Computed properties of Y6FeO12 (R-3)

This crystal was derived from Y6RuO12 (R-3) by replacing Ru by Fe.

Method
We optimised the atoms and lattice with plane-wave r2SCAN in VASP, keeping the symmetry. We then ran LDA (Quantum ESPRESSO) on the result. For comparison we relaxed it with PBEsol (VASP) and the machine-learned potential MACE-MPA-0.

Computing times, on virtual CPUs of a shared Intel Xeon server
Method | k-points | One run
r2SCAN (VASP) | 5×5×5 | not given
PBEsol (VASP) | 5×5×5 | not given
LDA (Quantum ESPRESSO) | 5×5×5 | 5.9 min on 16 CPUs
HSE06 (VASP) | 3×3×3 | not given
MACE-MPA-0 | n/a | under 1 s on 1 CPU
One run is the wall time to compute the 19-atom cell from scratch, at fixed geometry with those k-points, plus any analysis of its bands, orbitals and charges, which differs between methods.

r2SCAN tends to overstate a metal's moments. Optical values are for the mean permittivity over polarisations, from direct transitions, broadened by 0.1 eV or more, and lack excitons, local fields and phonons. They have a k-mesh of their own (8×8×8), which can leave them a few per cent off. Where d or f shells are partly filled, semilocal DFT can put their empty levels several eV too low, or make an insulator a metal, and the spectrum is then far off. In tests on known crystals, the index and extinction at 193 nm were typically 0.1 off, and at times 0.6. The spins were started parallel, and another order may lie lower.

Structure
Trigonal, R-3 (No. 148, hexagonal axes), with a = 9.647 Å, c = 9.264 Å
O 18f (0.1072, 0.6286, 0.070), 18f (0.1858, 0.0455, 0.108)
Y 18f (0.1236, 0.4048, 0.016)
Fe 3a (0, 0, 0)

Properties
Formation energy (eV/atom): r2SCAN gives −3.298, PBEsol gives −3.100
Spin moment per atom (μB): r2SCAN gives 0.21, PBEsol gives 0.21, LDA gives 0.18
Volume per atom (Å³): r2SCAN gives 13.10, PBEsol gives 12.84, MACE-MPA-0 gives 13.67
Reflectance at 589 nm (%): r2SCAN gives 27.2, PBEsol gives 18.9
Refractive index at 589 nm: r2SCAN gives 2.68, PBEsol gives 2.18
Extinction coefficient at 193 nm: r2SCAN gives 0.40, PBEsol gives 0.65
Bulk modulus (GPa): MACE-MPA-0 gives 131

It has no band gap in r2SCAN, and the states at the Fermi level are mainly O p. PBEsol+DMFT in the program w2dynamics has no result, as its self-consistent loop didn't settle.

Stability
At 0 K, MACE-MPA-0 finds no imaginary vibration at the zone centre.